Relaxed structures: In4Se3S

Sheets with different numbers of (001) layers were taken from layered In4Se3S, stacked as in the bulk. Indices refer to the conventional cell of the ordered crystal (Pmn21). On the hexagonal axes of the simpler crystal in which S and Se aren't told apart, (001) is of the type {0001}. Each sheet stands free in vacuum, and its atoms and in-plane lattice relaxed.

A sheet of In4Se3S (Pmn21), 1 layer, relaxed in PBE+D3(BJ) (VASP):
8
Lattice="3.989 0 0 0 6.9012 0 0 0 18.4078" pbc="T T F"
Se 1.995 0.572 6.499
Se 0 4.024 6.501
In 1.995 2.873 7.819
In 0 6.326 7.821
In 1.995 2.854 10.614
In 0 6.338 10.618
S 1.995 0.571 11.747
Se 0 4.02 11.934

A sheet of In4Se3S (Pmn21), 2 layers, relaxed in PBE+D3(BJ) (VASP):
16
Lattice="3.992 0 0 0 6.9071 0 0 0 26.7385" pbc="T T F"
Se 1.996 0.569 6.496
Se 0 4.032 6.508
In 1.996 2.87 7.814
In 0 6.337 7.824
In 1.996 2.847 10.605
In 0 6.352 10.621
S 1.996 0.572 11.754
Se 0 4.022 11.908
Se 1.996 2.876 14.848
Se 0 6.339 14.833
In 1.996 0.571 16.154
In 0 4.036 16.151
In 0 4.054 18.945
In 1.996 0.561 18.95
S 0 6.336 20.081
Se 1.996 2.884 20.26
